Relaxed structures: MgCd2Te3

Films of MgCd2Te3 with (010) faces were cut to different thicknesses. Each has the bulk's composition, and bare surfaces. Indices refer to the conventional cell of the ordered crystal (Imm2). On the cubic axes of the simpler crystal in which Mg and Cd aren't told apart, (010) is of the type {110}. The in-plane lattice was held at the bulk's, and all atoms relaxed.

The (010) surface of MgCd2Te3 (Imm2), 6.9 Å film, relaxed in PBEsol (VASP):
6
Lattice="4.5917 0 0 0 6.4576 0 0 0 17.5741" pbc="T T F"
Te 0 1.61 6.328
Cd 2.296 2.96 7.023
Mg 0 0.28 8.787
Te 2.296 5.111 8.787
Cd 2.296 2.96 10.551
Te 0 1.61 11.247

The (010) surface of MgCd2Te3 (Imm2), 13.7 Å film, relaxed in PBEsol (VASP):
12
Lattice="4.5917 0 0 0 6.4576 0 0 0 24.4408" pbc="T T F"
Te 0 1.568 6.29
Cd 2.296 2.84 7.135
Mg 0 0.113 8.641
Te 2.296 4.994 8.869
Te 0 1.69 10.982
Cd 2.296 3.325 11.161
Cd 0 0.096 13.28
Te 2.296 4.919 13.458
Te 0 1.765 15.572
Mg 2.296 3.342 15.8
Cd 0 6.069 17.305
Te 2.296 4.797 18.15

The (010) surface of MgCd2Te3 (Imm2), 20.6 Å film, relaxed in PBEsol (VASP):
18
Lattice="4.5917 0 0 0 6.4576 0 0 0 31.3074" pbc="T T F"
Te 0 1.524 6.293
Cd 2.296 2.807 7.114
Mg 0 0.09 8.659
Te 2.296 4.966 8.838
Te 0 1.652 11.011
Cd 2.296 3.29 11.115
Cd 0 0.076 13.341
Te 2.296 4.904 13.4
Te 0 1.696 15.654
Mg 2.296 3.271 15.654
Te 2.296 4.904 17.907
Cd 0 0.076 17.966
Cd 2.296 3.29 20.192
Te 0 1.652 20.296
Te 2.296 4.966 22.469
Mg 0 0.09 22.648
Cd 2.296 2.807 24.194
Te 0 1.524 25.014
